Monoclinic Pb3Sn3Se4Te2 from first principles

The starting structure is that of PbSe (Fm-3m), with 1/3 of the Se replaced by Te and 1/2 of the Pb replaced by Sn in one ordered arrangement.

VASP relaxed the cell in r2SCAN, with PBE PAW potentials (Se, Sn_d, Te, Pb_d), a 450 eV cutoff, Gaussian smearing of 0.02 eV. A copy was also relaxed with PBEsol (VASP), the machine-learned potential PET-OMAD-S and SOGGA (VASP).

Computing times, on virtual CPUs of a shared Intel Xeon server
Method | k-points | One run
r2SCAN (VASP) | 5×5×3 | not given
r2SCAN (GPAW) | 5×5×3 | 12 min on 8 CPUs
PBEsol (VASP) | 5×5×3 | not given
SOGGA (VASP) | 5×5×3 | not given
LAK (VASP) | 5×5×3 | not given
PET-OMAD-S | n/a | under 1 s on 1 CPU
One run is the wall time to compute the 12-atom cell from scratch, at fixed geometry with those k-points, plus any analysis of its bands, orbitals and charges, which differs between methods.

A machine-learned potential finds that this structure, once disturbed, distorts and gains at least 9 meV per atom. SOGGA is a GGA for solids, which keeps the gradient expansion to second order.

The crystal is monoclinic (C2/m). Its primitive cell in POSCAR format:
Pb3Sn3Se4Te2
1.0
-3.1131 -2.2275 6.6057
3.1131 -2.2275 6.6057
0 8.8116 -0.0023
Se Sn Te Pb
4 3 2 3
Direct
0.1657 0.1657 0.3346
0.8343 0.8343 0.6654
0.5 0.5 0
0.5 0.5 0.5
0.662 0.662 0.8239
0.338 0.338 0.1761
0 0 0.5
0.1713 0.1713 0.8351
0.8287 0.8287 0.1649
0.6612 0.6612 0.3387
0.3388 0.3388 0.6613
0 0 0

At 0 K, PET-OMAD-S finds it unstable, with imaginary vibration at the zone centre (down to 69i cm⁻¹).

Property | Method and value
Formation energy (eV/atom) | r2SCAN gives −0.470, PBEsol gives −0.418, PET-OMAD-S gives −0.419, SOGGA gives −0.405
Volume per atom (Å³) | r2SCAN gives 30.20, PBEsol gives 29.08, PET-OMAD-S gives 29.07, SOGGA gives 28.58
Bulk modulus (GPa) | PET-OMAD-S gives 47

It has no band gap in r2SCAN.